Relaxed structures: CuCo5

In CuCo5, every Cu atom was replaced by Ti, Mo or W. Each began in the structure of CuCo5, and the atoms and the lattice relaxed within its symmetry.

CuCo5 (P-62m), spin-polarized, relaxed in r2SCAN (our DFT code):
{"group": "P-62m", "cell": {"a": 4.297, "c": 4.044}, "sites": [["Co", "2c", "1/3", "2/3", 0], ["Co", "3g", 0, 0.3359, 0.5], ["Cu", "1a", 0, 0, 0]]}

CuCo5 (P-62m), spin-polarized, relaxed in optB88-vdW (VASP):
{"group": "P-62m", "cell": {"a": 4.314, "c": 4.054}, "sites": [["Co", "2c", "1/3", "2/3", 0], ["Co", "3g", 0, 0.3363, 0.5], ["Cu", "1a", 0, 0, 0]]}

CuCo5 (P-62m), spin-polarized, relaxed in HISS (our DFT code):
{"group": "P-62m", "cell": {"a": 4.461, "c": 4.439}, "sites": [["Co", "2c", "1/3", "2/3", 0], ["Co", "3g", 0, 0.3429, 0.5], ["Cu", "1a", 0, 0, 0]]}

CuCo5 (P-62m), spin-polarized, relaxed in HSE06 (our DFT code):
{"group": "P-62m", "cell": {"a": 4.398, "c": 4.142}, "sites": [["Co", "2c", "1/3", "2/3", 0], ["Co", "3g", 0, 0.356, 0.5], ["Cu", "1a", 0, 0, 0]]}

TiCo5 (P-62m), spin-polarized, relaxed in PBEsol (our DFT code):
{"group": "P-62m", "cell": {"a": 4.352, "c": 3.99}, "sites": [["Co", "2c", "1/3", "2/3", 0], ["Co", "3g", 0, 0.3578, 0.5], ["Ti", "1a", 0, 0, 0]]}

TiCo5 (P-62m), spin-polarized, relaxed in mBEEF (VASP) (doubtful):
{"group": "P-62m", "cell": {"a": 4.434, "c": 4.006}, "sites": [["Co", "2c", "1/3", "2/3", 0], ["Co", "3g", 0, 0.3602, 0.5], ["Ti", "1a", 0, 0, 0]]}

MoCo5 (P-62m), spin-polarized, relaxed in optB88-vdW (VASP):
{"group": "P-62m", "cell": {"a": 4.395, "c": 4.02}, "sites": [["Co", "2c", "1/3", "2/3", 0], ["Co", "3g", 0, 0.3509, 0.5], ["Mo", "1a", 0, 0, 0]]}

MoCo5 (P-62m), spin-polarized, relaxed in mBEEF (VASP) (doubtful):
{"group": "P-62m", "cell": {"a": 4.347, "c": 4.088}, "sites": [["Co", "2c", "1/3", "2/3", 0], ["Co", "3g", 0, 0.3498, 0.5], ["Mo", "1a", 0, 0, 0]]}

MoCo5 (P-62m), spin-polarized, relaxed in HSE06 (our DFT code) (doubtful):
{"group": "P-62m", "cell": {"a": 4.416, "c": 4.435}, "sites": [["Co", "2c", "1/3", "2/3", 0], ["Co", "3g", 0, 0.3264, 0.5], ["Mo", "1a", 0, 0, 0]]}

WCo5 (P-62m), spin-polarized, relaxed in r2SCAN (our DFT code):
{"group": "P-62m", "cell": {"a": 4.378, "c": 4.092}, "sites": [["Co", "2c", "1/3", "2/3", 0], ["Co", "3g", 0, 0.3498, 0.5], ["W", "1a", 0, 0, 0]]}

WCo5 (P-62m), spin-polarized, relaxed in mBEEF (VASP):
{"group": "P-62m", "cell": {"a": 4.346, "c": 4.063}, "sites": [["Co", "2c", "1/3", "2/3", 0], ["Co", "3g", 0, 0.3496, 0.5], ["W", "1a", 0, 0, 0]]}

WCo5 (P-62m), spin-polarized, relaxed in HSE06 (our DFT code) (doubtful):
{"group": "P-62m", "cell": {"a": 4.421, "c": 4.426}, "sites": [["Co", "2c", "1/3", "2/3", 0], ["Co", "3g", 0, 0.3246, 0.5], ["W", "1a", 0, 0, 0]]}

WCo5 (P-62m), held on the lattice of CuCo5, spin-polarized, relaxed in r2SCAN (our DFT code):
{"group": "P-62m", "cell": {"a": 4.297, "c": 4.044}, "sites": [["Co", "2c", "1/3", "2/3", 0], ["Co", "3g", 0, 0.351, 0.5], ["W", "1a", 0, 0, 0]]}

WCo5 (P-62m), held on the lattice of CuCo5, spin-polarized, relaxed in PBEsol (our DFT code):
{"group": "P-62m", "cell": {"a": 4.265, "c": 4.005}, "sites": [["Co", "2c", "1/3", "2/3", 0], ["Co", "3g", 0, 0.3506, 0.5], ["W", "1a", 0, 0, 0]]}

WCo5 (P-62m), held on the lattice of CuCo5, spin-polarized, relaxed in mBEEF (VASP):
{"group": "P-62m", "cell": {"a": 4.287, "c": 4.04}, "sites": [["Co", "2c", "1/3", "2/3", 0], ["Co", "3g", 0, 0.3505, 0.5], ["W", "1a", 0, 0, 0]]}

WCo5 (P-62m), held on the lattice of CuCo5, spin-polarized, relaxed in HSE06 (our DFT code) (doubtful):
{"group": "P-62m", "cell": {"a": 4.408, "c": 4.133}, "sites": [["Co", "2c", "1/3", "2/3", 0], ["Co", "3g", 0, 0.3292, 0.5], ["W", "1a", 0, 0, 0]]}
